Relaxed structures: Ca3Ag3AsSb2

Films of Ca3Ag3AsSb2 with (10-10) faces were cut to different thicknesses. Each has the bulk's composition, and bare surfaces. Indices refer to the conventional cell of the ordered crystal (P-62m). The in-plane lattice was held at the bulk's, and all atoms relaxed.

Ca3Ag3AsSb2 (P-62m), relaxed in r2SCAN (VASP):
{"group": "P-62m", "cell": {"a": 7.436, "c": 4.487}, "sites": [["Ag", "3g", 0, 0.2405, 0.5], ["As", "1a", 0, 0, 0], ["Ca", "3f", 0, 0.601, 0], ["Sb", "2d", "1/3", "2/3", 0.5]]}

Ca3Ag3AsSb2 (P-62m), relaxed in SCAN+rVV10 (VASP):
{"group": "P-62m", "cell": {"a": 7.355, "c": 4.463}, "sites": [["Ag", "3g", 0, 0.2431, 0.5], ["As", "1a", 0, 0, 0], ["Ca", "3f", 0, 0.6005, 0], ["Sb", "2d", "1/3", "2/3", 0.5]]}

The (10-10) surface of Ca3Ag3AsSb2 (P-62m), 6.3 Å film, relaxed in r2SCAN (VASP):
9
Lattice="7.4355 0 0 0 4.4876 0 0 0 18.0888" pbc="T T F"
Ca 5.358 0 6.583
Sb 7.416 2.244 6.749
Ag 2.643 2.244 7.647
Ca 0.682 0 9.044
As 3.753 0 9.044
Ag 5.628 2.244 9.044
Ag 2.643 2.244 10.442
Sb 7.416 2.244 11.34
Ca 5.358 0 11.505

The (10-10) surface of Ca3Ag3AsSb2 (P-62m), 6.3 Å film, relaxed in PBEsol (VASP):
9
Lattice="7.3202 0 0 0 4.4384 0 0 0 18.0888" pbc="T T F"
Ca 5.25 0 6.592
Sb 7.308 2.219 6.781
Ag 2.638 2.219 7.658
Ca 0.657 0 9.044
As 3.699 0 9.044
Ag 5.511 2.219 9.044
Ag 2.638 2.219 10.431
Sb 7.308 2.219 11.308
Ca 5.25 0 11.497

The (10-10) surface of Ca3Ag3AsSb2 (P-62m), 6.3 Å film, relaxed in SCAN+rVV10 (VASP):
9
Lattice="7.3589 0 0 0 4.4608 0 0 0 18.0888" pbc="T T F"
Ca 5.284 0 6.583
Sb 7.351 2.23 6.768
Ag 2.63 2.23 7.658
Ca 0.661 0 9.044
As 3.716 0 9.044
Ag 5.566 2.23 9.044
Ag 2.63 2.23 10.431
Sb 7.351 2.23 11.321
Ca 5.284 0 11.505

The (10-10) surface of Ca3Ag3AsSb2 (P-62m), 12.7 Å film, relaxed in r2SCAN (VASP):
18
Lattice="7.4355 0 0 0 4.4876 0 0 0 24.4283" pbc="T T F"
Ca 5.343 0 6.521
Sb 7.413 2.244 6.705
Ag 2.635 2.244 7.76
Ca 0.7 0 8.884
Ag 5.563 2.244 8.917
As 3.732 0 8.962
Ag 2.846 2.244 10.635
Sb 0.013 2.244 11.114
Ca 5.215 0 11.556
Ca 1.497 0 12.873
Sb 3.731 2.244 13.314
Ag 6.564 2.244 13.793
As 0.014 0 15.466
Ca 4.418 0 15.544
Ag 1.846 2.244 15.511
Ag 6.353 2.244 16.668
Sb 3.695 2.244 17.723
Ca 1.625 0 17.907

The (10-10) surface of Ca3Ag3AsSb2 (P-62m), 12.7 Å film, relaxed in PBEsol (VASP):
18
Lattice="7.3202 0 0 0 4.4384 0 0 0 24.4283" pbc="T T F"
Ca 5.226 0 6.589
Sb 7.297 2.219 6.772
Ag 2.604 2.219 7.82
Ca 0.672 0 8.926
As 3.675 0 9.032
Ag 5.461 2.219 8.968
Ag 2.825 2.219 10.658
Sb 0.023 2.219 11.116
Ca 5.157 0 11.592
Ca 1.497 0 12.836
Sb 3.683 2.219 13.312
Ag 6.485 2.219 13.77
As 0.015 0 15.396
Ca 4.333 0 15.503
Ag 1.801 2.219 15.461
Ag 6.264 2.219 16.608
Sb 3.637 2.219 17.656
Ca 1.566 0 17.839

The (10-10) surface of Ca3Ag3AsSb2 (P-62m), 12.7 Å film, relaxed in SCAN+rVV10 (VASP):
18
Lattice="7.3589 0 0 0 4.4608 0 0 0 24.4283" pbc="T T F"
Ca 5.279 0 6.543
Sb 7.351 2.23 6.737
Ag 2.59 2.23 7.798
Ca 0.69 0 8.912
Ag 5.515 2.23 8.927
As 3.7 0 8.991
Ag 2.816 2.23 10.659
Sb 0.011 2.23 11.115
Ca 5.164 0 11.57
Ca 1.484 0 12.858
Sb 3.69 2.23 13.313
Ag 6.495 2.23 13.769
As 0.02 0 15.437
Ca 4.369 0 15.516
Ag 1.836 2.23 15.501
Ag 6.27 2.23 16.63
Sb 3.671 2.23 17.691
Ca 1.6 0 17.886

The (10-10) surface of Ca3Ag3AsSb2 (P-62m), 19.0 Å film, relaxed in r2SCAN (VASP):
27
Lattice="7.4355 0 0 0 4.4876 0 0 0 30.7678" pbc="T T F"
Ca 5.34 0 6.476
Sb 7.406 2.244 6.654
Ag 2.63 2.244 7.709
Ca 0.696 0 8.838
As 3.728 0 8.921
Ag 5.566 2.244 8.872
Ag 2.831 2.244 10.575
Sb 0.004 2.244 11.077
Ca 5.224 0 11.503
Ca 1.48 0 12.807
Sb 3.73 2.244 13.252
Ag 6.56 2.244 13.817
As 0.004 0 15.384
Ca 4.48 0 15.384
Ag 1.786 2.244 15.384
Ag 6.56 2.244 16.95
Sb 3.73 2.244 17.516
Ca 1.48 0 17.961
Ca 5.224 0 19.265
Sb 0.004 2.244 19.691
Ag 2.831 2.244 20.192
As 3.728 0 21.847
Ca 0.696 0 21.93
Ag 5.566 2.244 21.895
Ag 2.63 2.244 23.059
Sb 7.406 2.244 24.114
Ca 5.34 0 24.292

The (10-10) surface of Ca3Ag3AsSb2 (P-62m), 19.0 Å film, relaxed in PBEsol (VASP):
27
Lattice="7.3202 0 0 0 4.4384 0 0 0 30.7678" pbc="T T F"
Ca 5.222 0 6.591
Sb 7.287 2.219 6.769
Ag 2.597 2.219 7.814
Ca 0.665 0 8.927
As 3.668 0 9.033
Ag 5.46 2.219 8.971
Ag 2.806 2.219 10.643
Sb 0.012 2.219 11.13
Ca 5.16 0 11.581
Ca 1.472 0 12.828
Sb 3.678 2.219 13.289
Ag 6.47 2.219 13.844
As 0.01 0 15.384
Ca 4.401 0 15.384
Ag 1.756 2.219 15.384
Ag 6.47 2.219 16.924
Sb 3.678 2.219 17.479
Ca 1.472 0 17.94
Ca 5.16 0 19.187
Sb 0.012 2.219 19.638
Ag 2.806 2.219 20.125
As 3.668 0 21.735
Ca 0.665 0 21.841
Ag 5.46 2.219 21.797
Ag 2.597 2.219 22.953
Sb 7.287 2.219 23.999
Ca 5.222 0 24.177

The (10-10) surface of Ca3Ag3AsSb2 (P-62m), 19.0 Å film, relaxed in SCAN+rVV10 (VASP):
27
Lattice="7.3589 0 0 0 4.4608 0 0 0 30.7678" pbc="T T F"
Ca 5.28 0 6.546
Sb 0.002 2.23 6.723
Ag 2.632 2.23 7.807
Ca 0.688 0 8.886
Ag 5.519 2.23 8.911
As 3.698 0 8.995
Ag 2.812 2.23 10.647
Sb 0.002 2.23 11.095
Ca 5.167 0 11.552
Ca 1.447 0 12.822
Sb 3.677 2.23 13.281
Ag 6.484 2.23 13.793
Ca 4.405 0 15.384
As 7.337 0 15.384
Ag 1.747 2.23 15.384
Ag 6.484 2.23 16.975
Sb 3.677 2.23 17.486
Ca 1.447 0 17.945
Ca 5.167 0 19.216
Sb 0.002 2.23 19.673
Ag 2.812 2.23 20.121
As 3.698 0 21.773
Ca 0.688 0 21.882
Ag 5.519 2.23 21.856
Ag 2.632 2.23 22.96
Sb 0.002 2.23 24.044
Ca 5.28 0 24.222
